Orthorhombic ZnSi2O5 from first principles

ZnSi2O5 was derived from ZnSn2O5 (Cmcm) by replacing Sn by Si.

How was it computed?
The geometry is from PBEsol (VASP, 520 eV cutoff) under symmetry constraints. Single-point runs followed with the hybrid HSE06@PBE (GPAW). Values from the machine-learned potential SevenNet-l3i5 follow a separate relaxation.

Computing times, on virtual CPUs of a shared server
Method | k-points | One run
PBEsol (VASP) | 7×7×3 | not given
HSE06@PBE (GPAW) | 4×4×2 | 13 min on 4 CPUs
SevenNet-l3i5 | n/a | 1.3 s on 1 CPU
One run is the wall time to compute the 16-atom cell from scratch, at fixed geometry with those k-points, plus any analysis of its bands, orbitals and charges, which differs between methods.

Where are the atoms?
The crystal is orthorhombic, Cmcm (No. 63), with a = 3.179 Å, b = 9.922 Å, c = 9.730 Å. Its sites are O 4c (0, 0.177, 1/4), 8f (0, 0.671, 0.058), 8f (0, 0.056, 0.604); Zn 4c (0, 0.191, 3/4); Si 8f (0, 0.111, 0.074). Zn has 6 O at 1.95 to 2.32 Å; Si has 5 O at 1.68 to 1.84 Å.

What is known of its stability?
At 0 K, SevenNet-l3i5 finds no imaginary vibration in a supercell of 64 atoms.

What does the calculation predict?
Property | Method and value
Band gap (eV) | PBEsol gives 3.66, HSE06@PBE gives 5.62
Formation energy (eV/atom) | PBEsol gives −2.347, SevenNet-l3i5 gives −2.197
Volume per atom (Å³) | PBEsol gives 9.59, SevenNet-l3i5 gives 9.89
Bulk modulus (GPa) | SevenNet-l3i5 gives 168
Harmonic-mean electron mass (m_e) | PBEsol gives 0.382

In PBEsol the gap is indirect; the valence edge is mainly O p; the conduction edge is mainly O s, Si s and Zn s.